Relaxed structures: YScN2

Shear strain was applied to YScN2 between [001] and [110]. The strain is the decrease of the right angle between them, in hundredths of a radian. Indices refer to the conventional cell of the ordered crystal (P4/mmm). On the cubic axes of the simpler crystal in which Sc and Y aren't told apart, [001] is of the type <100> and [110] is of the type <100>. Only the atoms relaxed in the strained cells.

YScN2 (P4/mmm), +1.8% shear strain between [001] and [110], relaxed in PBE (VASP):
{"group": "C2/m", "cell": {"a": 4.736, "b": 4.736, "c": 4.722, "beta": 91.03}, "sites": [["N", "2b", 0, 0.5, 0], ["N", "2c", 0, 0, 0.5], ["Sc", "2d", 0, 0.5, 0.5], ["Y", "2a", 0, 0, 0]]}

YScN2 (P4/mmm), +3.6% shear strain between [001] and [110], relaxed in PBE (VASP):
{"group": "C2/m", "cell": {"a": 4.737, "b": 4.736, "c": 4.723, "beta": 92.06}, "sites": [["N", "2b", 0, 0.5, 0], ["N", "2c", 0, 0, 0.5], ["Sc", "2d", 0, 0.5, 0.5], ["Y", "2a", 0, 0, 0]]}

YScN2 (P4/mmm), +5.4% shear strain between [001] and [110], relaxed in PBE (VASP):
{"group": "C2/m", "cell": {"a": 4.738, "b": 4.736, "c": 4.724, "beta": 93.09}, "sites": [["N", "2b", 0, 0.5, 0], ["N", "2c", 0, 0, 0.5], ["Sc", "2d", 0, 0.5, 0.5], ["Y", "2a", 0, 0, 0]]}
